Relaxed structures: V3Ga2N

The amount of C in V3Ga2N was varied, by putting it in place of one N atom in cells of 48 and 24 atoms. In each cell the atoms and the lattice relaxed.

V3Ga2N (P4132), relaxed in r2SCAN:
{"group": "P4_132", "cell": {"a": 6.557}, "sites": [["Ga", "8c", 0.0691, 0.0691, 0.0691], ["N", "4a", 0.125, 0.625, 0.875], ["V", "12d", 0.0429, 0.875, 0.7071]]}

V3Ga2N (P4132), relaxed in HSE06:
{"group": "P4_132", "cell": {"a": 6.529}, "sites": [["Ga", "8c", 0.0685, 0.0685, 0.0685], ["N", "4a", 0.125, 0.625, 0.875], ["V", "12d", 0.043, 0.875, 0.707]]}

V3Ga2N (P4132), relaxed in HISS:
{"group": "P4_132", "cell": {"a": 6.496}, "sites": [["Ga", "8c", 0.0683, 0.0683, 0.0683], ["N", "4a", 0.125, 0.625, 0.875], ["V", "12d", 0.0438, 0.875, 0.7062]]}

C substituting for N in V3Ga2N (P4132), 12.5% C, relaxed in r2SCAN:
{"group": "R32", "cell": {"a": 9.285, "c": 22.72}, "sites": [["C", "3a", 0, 0, 0], ["Ga", "6c", 0, 0, 0.1528], ["Ga", "6c", 0, 0, 0.3472], ["Ga", "18f", 0.0453, 0.4539, 0.301], ["Ga", "18f", 0.0462, 0.4538, 0.801], ["N", "3b", 0, 0, 0.5], ["N", "18f", 0.0012, 0.7515, 0.2499], ["V", "9d", 0, 0.5818, 0], ["V", "9e", 0, 0.5824, 0.5], ["V", "18f", 0.0003, 0.1678, 0.75], ["V", "18f", 0.0558, 0.8619, 0.4441], ["V", "18f", 0.056, 0.8599, 0.9437]]}

C substituting for N in V3Ga2N (P4132), 12.5% C, relaxed in PBEsol:
{"group": "R32", "cell": {"a": 9.237, "c": 22.603}, "sites": [["C", "3a", 0, 0, 0], ["Ga", "6c", 0, 0, 0.1531], ["Ga", "6c", 0, 0, 0.347], ["Ga", "18f", 0.0449, 0.4543, 0.3011], ["Ga", "18f", 0.0458, 0.4541, 0.8011], ["N", "3b", 0, 0, 0.5], ["N", "18f", 0.0012, 0.7515, 0.2499], ["V", "9d", 0, 0.5822, 0], ["V", "9e", 0, 0.5829, 0.5], ["V", "18f", 0.0004, 0.1674, 0.7499], ["V", "18f", 0.0557, 0.8616, 0.4442], ["V", "18f", 0.056, 0.8597, 0.9437]]}

C substituting for N in V3Ga2N (P4132), 12.5% C, relaxed in HSE06:
{"group": "R32", "cell": {"a": 9.244, "c": 22.622}, "sites": [["C", "3a", 0, 0, 0], ["Ga", "6c", 0, 0, 0.153], ["Ga", "6c", 0, 0, 0.3469], ["Ga", "18f", 0.0449, 0.4542, 0.3011], ["Ga", "18f", 0.0458, 0.4542, 0.8011], ["N", "3b", 0, 0, 0.5], ["N", "18f", 0.0011, 0.7514, 0.2499], ["V", "9d", 0, 0.582, 0], ["V", "9e", 0, 0.5823, 0.5], ["V", "18f", 0.0002, 0.1678, 0.75], ["V", "18f", 0.0558, 0.862, 0.444], ["V", "18f", 0.056, 0.8596, 0.9437]]}

C substituting for N in V3Ga2N (P4132), 12.5% C, relaxed in HISS:
{"group": "R32", "cell": {"a": 9.197, "c": 22.511}, "sites": [["C", "3a", 0, 0, 0], ["Ga", "6c", 0, 0, 0.1531], ["Ga", "6c", 0, 0, 0.3467], ["Ga", "18f", 0.0448, 0.4543, 0.3011], ["Ga", "18f", 0.0457, 0.4542, 0.8011], ["N", "3b", 0, 0, 0.5], ["N", "18f", 0.0011, 0.7514, 0.2499], ["V", "9d", 0, 0.5815, 0], ["V", "9e", 0, 0.5816, 0.5], ["V", "18f", 0, 0.1684, 0.75], ["V", "18f", 0.0559, 0.8625, 0.4437], ["V", "18f", 0.0561, 0.8601, 0.9435]]}

C substituting for N in V3Ga2N (P4132), 25% C, relaxed in r2SCAN:
{"group": "R32", "cell": {"a": 9.296, "c": 11.361}, "sites": [["C", "3a", 0, 0, 0], ["Ga", "6c", 0, 0, 0.3051], ["Ga", "18f", 0.0455, 0.5917, 0.398], ["N", "9e", 0, 0.2483, 0.5], ["V", "9d", 0, 0.4178, 0], ["V", "9e", 0, 0.8326, 0.5], ["V", "18f", 0.056, 0.1961, 0.1126]]}

C substituting for N in V3Ga2N (P4132), 25% C, relaxed in PBEsol:
{"group": "R32", "cell": {"a": 9.248, "c": 11.302}, "sites": [["C", "3a", 0, 0, 0], ["Ga", "6c", 0, 0, 0.3057], ["Ga", "18f", 0.045, 0.5908, 0.3978], ["N", "9e", 0, 0.2483, 0.5], ["V", "9d", 0, 0.4174, 0], ["V", "9e", 0, 0.833, 0.5], ["V", "18f", 0.056, 0.1963, 0.1125]]}

C substituting for N in V3Ga2N (P4132), 25% C, relaxed in HSE06:
{"group": "R32", "cell": {"a": 9.256, "c": 11.313}, "sites": [["C", "3a", 0, 0, 0], ["Ga", "6c", 0, 0, 0.3057], ["Ga", "18f", 0.0451, 0.591, 0.3979], ["N", "9e", 0, 0.2483, 0.5], ["V", "9d", 0, 0.4177, 0], ["V", "9e", 0, 0.8326, 0.5], ["V", "18f", 0.0558, 0.1962, 0.1127]]}

C substituting for N in V3Ga2N (P4132), 25% C, relaxed in HISS:
{"group": "R32", "cell": {"a": 9.209, "c": 11.259}, "sites": [["C", "3a", 0, 0, 0], ["Ga", "6c", 0, 0, 0.3059], ["Ga", "18f", 0.045, 0.5909, 0.3978], ["N", "9e", 0, 0.2483, 0.5], ["V", "9d", 0, 0.418, 0], ["V", "9e", 0, 0.832, 0.5], ["V", "18f", 0.0559, 0.1958, 0.113]]}
